Relaxed structures: ScAl2N3

In ScAl2N3, one Al atom in 10 was replaced by Si, Fe or Sn. All runs used one cell of 30 atoms, in which the atoms and the lattice relaxed.

Si substituting for Al in ScAl2N3 (I-4m2), 1 in 10, spin-polarized, relaxed in r2SCAN:
30
Lattice="-6.3736 3.1876 0 3.1837 6.369 0 1.5949 -4.7783 -6.84" pbc="T T T"
Sc 0.001 -3.185 -6.838
Sc -3.163 0.002 -6.839
Sc 0.002 0.012 -6.834
Sc 3.184 -0.014 -6.834
Sc -0.025 3.184 -6.839
N 1.61 -3.173 -5.532
N -1.578 -0.013 -5.506
N 1.593 -0.001 -5.501
N -1.61 3.199 -5.506
N 1.576 3.172 -5.532
Al -1.606 -1.613 -4.484
Al 1.609 -1.599 -4.473
Al -1.594 1.593 -4.465
Al 1.577 1.598 -4.473
Al -1.581 4.799 -4.484
N -0.002 -1.686 -3.376
N -3.186 1.614 -3.407
N -0.001 1.573 -3.407
N -0.002 4.778 -3.42
N -3.185 4.873 -3.376
Al 0.014 3.181 -2.38
Si -3.189 6.371 -2.375
Al -0.018 6.374 -2.38
Al -0.013 -0.014 -2.341
Al -3.175 3.2 -2.341
N 1.707 3.181 -1.406
N -1.711 6.374 -1.406
N -4.78 3.187 -1.317
N -1.562 3.201 -1.312
N 1.559 6.354 -1.312

Si substituting for Al in ScAl2N3 (I-4m2), 1 in 10, spin-polarized, relaxed in PBEsol:
30
Lattice="-6.3727 3.1876 0 3.1832 6.3688 0 1.5948 -4.7782 -6.8211" pbc="T T T"
Sc 0.001 -3.185 -6.82
Sc 0.003 0.013 -6.816
Sc 3.183 -0.014 -6.816
N 1.61 -3.173 -5.529
N -1.578 -0.013 -5.504
N 1.593 -0.001 -5.498
N -1.609 3.199 -5.504
N 1.576 3.172 -5.529
Al -1.606 -1.613 -4.477
Al 1.608 -1.599 -4.466
Al -1.594 1.593 -4.459
Al 1.578 1.597 -4.466
Al -1.581 4.799 -4.477
N -0.003 -1.686 -3.367
N -3.186 1.615 -3.398
N -0.001 1.572 -3.398
N -0.002 4.778 -3.409
N -3.184 4.873 -3.367
Al 0.015 3.181 -2.367
Si -3.188 6.371 -2.364
Al -0.018 6.375 -2.367
Al -0.013 -0.016 -2.33
Al -3.174 3.202 -2.33
N 1.706 3.181 -1.39
N -1.71 6.374 -1.39
N -4.78 3.187 -1.301
N -1.563 3.202 -1.296
N 1.559 6.353 -1.296
Sc -4.757 4.781 0
Sc -1.619 7.962 0

Fe substituting for Al in ScAl2N3 (I-4m2), 1 in 10, spin-polarized, relaxed in r2SCAN:
30
Lattice="-6.4234 3.2096 0 3.2116 6.4189 0 1.6059 -4.8142 -6.8435" pbc="T T T"
Sc -3.214 -0.003 -6.841
Sc 0 -0.008 -6.839
Sc 3.212 0.008 -6.839
Sc 0.002 3.212 -6.841
N 1.604 -3.214 -5.529
N -1.61 0.003 -5.532
N 1.606 0 -5.532
N -1.602 3.207 -5.532
N 1.607 3.214 -5.529
Al -1.608 -1.605 -4.476
Al 1.613 -1.608 -4.478
Al -1.606 1.605 -4.478
Al 1.599 1.607 -4.478
Al -1.603 4.814 -4.476
N 0.002 -1.56 -3.447
N -3.209 1.595 -3.426
N -0.003 1.615 -3.426
N -3.214 4.769 -3.447
N 0 4.814 -3.424
Al 0.006 0.017 -2.369
Al -3.218 3.193 -2.369
Al -0.027 3.213 -2.377
Al 0.027 6.416 -2.377
Fe -3.212 6.419 -2.335
N -4.818 3.21 -1.315
N -1.621 3.205 -1.316
N 1.545 3.213 -1.287
N -1.545 6.416 -1.287
N 1.621 6.423 -1.316
Sc -1.606 1.605 0.001

Fe substituting for Al in ScAl2N3 (I-4m2), 1 in 10, spin-polarized, relaxed in PBEsol:
30
Lattice="-6.4179 3.2054 0 3.209 6.4109 0 1.6045 -4.8081 -6.821" pbc="T T T"
Sc 0 -3.205 -6.82
Sc -0.002 -0.004 -6.819
Sc 3.211 0.004 -6.819
N 1.607 -3.208 -5.526
N -1.606 0 -5.521
N 1.604 0 -5.522
N -1.603 3.206 -5.521
N 1.602 3.208 -5.526
Al -1.606 -1.609 -4.464
Al 1.611 -1.608 -4.465
Al -1.604 1.603 -4.466
Al 1.598 1.608 -4.465
Al -1.603 4.815 -4.464
N 0.002 -1.574 -3.426
N -3.206 1.596 -3.413
N -0.003 1.61 -3.413
N -3.211 4.78 -3.426
N 0 4.808 -3.413
Al 0.005 0.011 -2.355
Al -3.214 3.195 -2.355
Al -0.026 3.208 -2.367
Al 0.026 6.408 -2.367
Fe -3.209 6.411 -2.31
N -4.813 3.205 -1.301
N -1.616 3.202 -1.301
N 1.558 3.209 -1.288
N -1.558 6.408 -1.288
N 1.616 6.414 -1.301
Sc -4.809 4.808 -0.002
Sc -1.609 8.014 -0.002

Sn substituting for Al in ScAl2N3 (I-4m2), 1 in 10, spin-polarized, relaxed in r2SCAN:
30
Lattice="-6.4591 3.2266 0 3.2291 6.4523 0 1.615 -4.8395 -6.8983" pbc="T T T"
Sc 0 -3.226 -6.897
Sc -3.254 -0.022 -6.871
Sc 0.002 -0.039 -6.871
Sc 3.228 0.039 -6.871
Sc 0.024 3.248 -6.871
N 1.601 -3.236 -5.551
N -1.627 0.013 -5.578
N 1.615 0 -5.572
N -1.602 3.213 -5.578
N 1.629 3.236 -5.551
Al -1.641 -1.59 -4.546
Al 1.651 -1.604 -4.546
Al -1.615 1.613 -4.525
Al 1.579 1.604 -4.546
Al -1.588 4.817 -4.546
N 0.005 -1.505 -3.523
N -3.226 1.593 -3.459
N -0.004 1.634 -3.459
N -3.235 4.731 -3.523
N 0 4.839 -3.453
Al 0.015 0.057 -2.373
Al -3.244 3.169 -2.373
Al -0.072 3.233 -2.397
Al 0.071 6.446 -2.397
Sn -3.23 6.453 -2.351
N -4.844 3.227 -1.33
N -1.649 3.219 -1.331
N 1.465 3.235 -1.251
N -1.465 6.444 -1.251
N 1.649 6.459 -1.331

Sn substituting for Al in ScAl2N3 (I-4m2), 1 in 10, spin-polarized, relaxed in PBEsol:
30
Lattice="-6.4525 3.2261 0 3.2254 6.4506 0 1.6135 -4.8383 -6.8845" pbc="T T T"
Sc 0 -3.225 -6.882
Sc -3.252 -0.021 -6.855
Sc 0.002 -0.037 -6.857
Sc 3.224 0.037 -6.857
Sc 0.025 3.247 -6.855
N 1.598 -3.235 -5.552
N -1.626 0.014 -5.581
N 1.613 0 -5.574
N -1.6 3.212 -5.581
N 1.628 3.235 -5.552
Al -1.641 -1.589 -4.544
Al 1.65 -1.604 -4.544
Al -1.613 1.613 -4.523
Al 1.576 1.603 -4.544
Al -1.585 4.815 -4.544
N 0.005 -1.5 -3.518
N -3.222 1.591 -3.451
N -0.004 1.634 -3.451
N -3.231 4.726 -3.518
N -0.001 4.838 -3.445
Al 0.014 0.06 -2.36
Al -3.24 3.166 -2.36
Al -0.069 3.232 -2.385
Al 0.068 6.444 -2.385
Sn -3.227 6.451 -2.35
N -4.839 3.226 -1.312
N -1.645 3.22 -1.313
N 1.644 6.457 -1.313
N 1.471 3.233 -1.238
N -1.472 6.443 -1.238
